Relaxed structures: IrNi6Cu

In IrNi6Cu, one Ni atom in 24 (next to 4 Ir and 8 Ni) was replaced by Fe or Pt. All runs used one cell of 32 atoms, in which the atoms and the lattice relaxed.

IrNi6Cu (P4/mmm), spin-polarized, relaxed in PBEsol:
{"group": "P4/mmm", "cell": {"a": 3.545, "c": 6.985}, "sites": [["Cu", "1d", 0.5, 0.5, 0.5], ["Ir", "1c", 0.5, 0.5, 0], ["Ni", "1a", 0, 0, 0], ["Ni", "1b", 0, 0, 0.5], ["Ni", "4i", 0, 0.5, 0.2538]]}

Fe substituting for Ni (next to 4 Ir and 8 Ni) in IrNi6Cu (P4/mmm), 1 in 24, spin-polarized, relaxed in PBEsol:
{"group": "I4/mmm", "cell": {"a": 7.091, "c": 14.011}, "sites": [["Cu", "8f", 0.25, 0.25, 0.25], ["Fe", "2a", 0, 0, 0], ["Ir", "8h", 0.2497, 0.2497, 0], ["Ni", "2b", 0, 0, 0.5], ["Ni", "4c", 0, 0.5, 0], ["Ni", "4d", 0, 0.5, 0.25], ["Ni", "4e", 0, 0, 0.2503], ["Ni", "16n", 0, 0.25, 0.3729], ["Ni", "16n", 0, 0.2504, 0.1271]]}

Pt substituting for Ni (next to 4 Ir and 8 Ni) in IrNi6Cu (P4/mmm), 1 in 24, spin-polarized, relaxed in PBEsol:
{"group": "I4/mmm", "cell": {"a": 7.167, "c": 13.913}, "sites": [["Cu", "8f", 0.25, 0.25, 0.25], ["Ir", "8h", 0.2441, 0.2441, 0.5], ["Ni", "2b", 0, 0, 0.5], ["Ni", "4c", 0, 0.5, 0], ["Ni", "4d", 0, 0.5, 0.25], ["Ni", "4e", 0, 0, 0.2488], ["Ni", "16n", 0, 0.2488, 0.3719], ["Ni", "16n", 0, 0.2551, 0.1283], ["Pt", "2a", 0, 0, 0]]}
